Relaxed structures: Zr3Ga3Al

The outermost plane of Al on both faces of a (100) film of Zr3Ga3Al was replaced by Ge, Cd or In. The film has 28 atoms in its cell. They relaxed, at the in-plane lattice that an earlier step gave it.

A (100) film of Zr3Ga3Al, about 10 Å thick (on the ordered crystal's own axes), relaxed in PBEsol:
28
Lattice="3.9393 0 0 0 13.3032 0 0 0 22.5136" pbc="T T F"
Al 0 7.276 6.557
Zr 1.97 9.294 6.745
Ga 0 4.823 7.605
Ga 0 10.968 7.699
Zr 1.97 12.867 7.935
Zr 1.97 6.711 8.716
Ga 0 1.282 8.774
Ga 0 8.658 8.76
Zr 1.97 3.31 8.975
Zr 1.97 10.268 9.928
Ga 0 12.254 9.935
Ga 0 5.151 10.125
Al 0 2.612 10.995
Zr 1.97 0.521 11.074
Zr 0 7.808 11.439
Al 1.97 5.717 11.518
Ga 1.97 3.179 12.389
Ga 1.97 9.378 12.578
Zr 0 11.364 12.586
Zr 0 5.02 13.538
Ga 1.97 7.048 13.739
Zr 0 1.618 13.797
Ga 1.97 12.975 13.754
Zr 0 8.765 14.579
Ga 1.97 10.665 14.815
Ga 1.97 3.507 14.909
Zr 0 12.338 15.768
Al 1.97 1.053 15.957

A (100) film of Zr3Ga3Al, about 10 Å thick (on the ordered crystal's own axes), with Ge for the outermost Al, relaxed in PBEsol:
28
Lattice="3.9393 0 0 0 13.3032 0 0 0 22.4" pbc="T T F"
Ge 0 7.289 6.678
Zr 1.97 9.189 6.759
Ga 0 4.839 7.518
Ga 0 10.942 7.635
Zr 1.97 12.857 7.856
Ga 0 1.288 8.666
Zr 1.97 6.702 8.702
Ga 0 8.665 8.813
Zr 1.97 3.333 8.888
Zr 1.97 10.269 9.879
Ga 0 12.252 9.855
Ga 0 5.142 10.077
Al 0 2.619 10.905
Zr 1.97 0.548 10.956
Zr 0 7.781 11.444
Al 1.97 5.71 11.495
Ga 1.97 3.187 12.323
Ga 1.97 9.38 12.545
Zr 0 11.364 12.521
Zr 0 4.996 13.512
Ga 1.97 12.968 13.587
Zr 0 1.627 13.698
Ga 1.97 7.042 13.734
Zr 0 8.776 14.544
Ga 1.97 10.69 14.765
Ga 1.97 3.49 14.882
Zr 0 12.444 15.641
Ge 1.97 1.04 15.722

A (100) film of Zr3Ga3Al, about 10 Å thick (on the ordered crystal's own axes), with Cd for the outermost Al, relaxed in PBEsol:
28
Lattice="3.9393 0 0 0 13.3032 0 0 0 22.4" pbc="T T F"
Cd 0 7.177 6.209
Zr 1.97 9.361 6.683
Ga 0 4.769 7.554
Ga 0 10.979 7.66
Zr 1.97 12.864 7.889
Zr 1.97 6.706 8.612
Ga 0 1.273 8.745
Ga 0 8.652 8.675
Zr 1.97 3.286 8.948
Zr 1.97 10.263 9.864
Ga 0 12.255 9.894
Ga 0 5.159 10.043
Zr 1.97 0.516 11.046
Al 0 2.613 10.969
Al 1.97 5.716 11.431
Zr 0 7.814 11.354
Ga 1.97 3.17 12.357
Ga 1.97 9.378 12.506
Zr 0 11.369 12.536
Zr 0 5.043 13.452
Ga 1.97 7.056 13.655
Ga 1.97 12.98 13.725
Zr 0 1.623 13.788
Zr 0 8.769 14.511
Ga 1.97 10.653 14.74
Ga 1.97 3.561 14.846
Zr 0 12.271 15.717
Cd 1.97 1.152 16.191

A (100) film of Zr3Ga3Al, about 10 Å thick (on the ordered crystal's own axes), with In for the outermost Al, relaxed in PBEsol:
28
Lattice="3.9393 0 0 0 13.3032 0 0 0 22.4" pbc="T T F"
In 0 7.229 6.201
Zr 1.97 9.374 6.69
Ga 0 4.772 7.529
Ga 0 10.999 7.666
Zr 1.97 12.885 7.895
Zr 1.97 6.706 8.645
Ga 0 8.656 8.668
Ga 0 1.281 8.751
Zr 1.97 3.299 8.933
Zr 1.97 10.266 9.851
Ga 0 12.258 9.905
Ga 0 5.157 10.034
Al 0 2.631 10.964
Zr 1.97 0.529 11.052
Zr 0 7.8 11.348
Al 1.97 5.699 11.436
Ga 1.97 3.173 12.366
Ga 1.97 9.375 12.495
Zr 0 11.367 12.549
Zr 0 5.03 13.467
Ga 1.97 7.048 13.649
Ga 1.97 12.976 13.732
Zr 0 1.623 13.755
Zr 0 8.748 14.505
Ga 1.97 10.633 14.734
Ga 1.97 3.557 14.871
Zr 0 12.258 15.71
In 1.97 1.1 16.199
